Relaxed structures: BaAuO2

In BaAuO2, a fraction x of the Ba atoms was replaced by Sr. Every composition used one cell of 12 atoms with 3 of these sites, and the atoms and the lattice relaxed.

BaAuO2 (C2/m), relaxed in LDA (VASP):
{"group": "C2/m", "cell": {"a": 7.123, "b": 4.116, "c": 6.387, "beta": 111.84}, "sites": [["Au", "2d", 0, 0.5, 0.5], ["Ba", "2a", 0, 0, 0], ["O", "4i", 0.1064, 0.5, 0.8198]]}

BaAuO2 (C2/m), relaxed in mBEEF (VASP):
{"group": "C2/m", "cell": {"a": 7.396, "b": 4.273, "c": 6.485, "beta": 112.34}, "sites": [["Au", "2d", 0, 0.5, 0.5], ["Ba", "2a", 0, 0, 0], ["O", "4i", 0.1054, 0.5, 0.8162]]}

Ba2SrAu3O6 (C2/m), relaxed in LDA (VASP):
{"group": "C2/m", "cell": {"a": 6.947, "b": 12.025, "c": 6.376, "beta": 111.39}, "sites": [["Au", "2d", 0, 0.5, 0.5], ["Au", "4h", 0, 0.1578, 0.5], ["Ba", "4g", 0, 0.3331, 0], ["O", "4i", 0.1197, 0.5, 0.819], ["O", "8j", 0.0996, 0.1593, 0.8194], ["Sr", "2a", 0, 0, 0]]}

Ba2SrAu3O6 (C2/m), relaxed in mBEEF (VASP):
{"group": "C2/m", "cell": {"a": 7.226, "b": 12.521, "c": 6.453, "beta": 111.95}, "sites": [["Au", "2d", 0, 0.5, 0.5], ["Au", "4h", 0, 0.159, 0.5], ["Ba", "4g", 0, 0.3331, 0], ["O", "4i", 0.119, 0.5, 0.8165], ["O", "8j", 0.0989, 0.1596, 0.817], ["Sr", "2a", 0, 0, 0]]}

Ba2SrAu3O6 (C2/m), relaxed in HSE03 (our DFT code) (doubtful: the cells may differ in a second way, such as a distortion that only some of them made, so their differences needn't come from the stated change):
{"group": "C2/m", "cell": {"a": 7.088, "b": 12.451, "c": 6.462, "beta": 110.9}, "sites": [["Au", "2d", 0, 0.5, 0.5], ["Au", "4h", 0, 0.1595, 0.5], ["Ba", "4g", 0, 0.333, 0], ["O", "4i", 0.1181, 0.5, 0.8135], ["O", "8j", 0.1019, 0.1597, 0.8164], ["Sr", "2a", 0, 0, 0]]}

BaSr2Au3O6 (C2/m), relaxed in HSE03 (our DFT code) (doubtful: the cells may differ in a second way, such as a distortion that only some of them made, so their differences needn't come from the stated change):
{"group": "C2/m", "cell": {"a": 6.998, "b": 12.03, "c": 6.462, "beta": 111.45}, "sites": [["Au", "2d", 0, 0.5, 0.5], ["Au", "4h", 0, 0.1756, 0.5], ["Ba", "2a", 0, 0, 0], ["O", "4i", 0.0938, 0.5, 0.8171], ["O", "8j", 0.1121, 0.1728, 0.8165], ["Sr", "4g", 0, 0.3334, 0]]}

SrAuO2 (R-3m), relaxed in LDA (SIESTA):
{"group": "R-3m", "cell": {"a": 3.809, "c": 17.854}, "sites": [["Au", "3b", 0, 0, 0.5], ["O", "6c", 0, 0, 0.3931], ["Sr", "3a", 0, 0, 0]]}
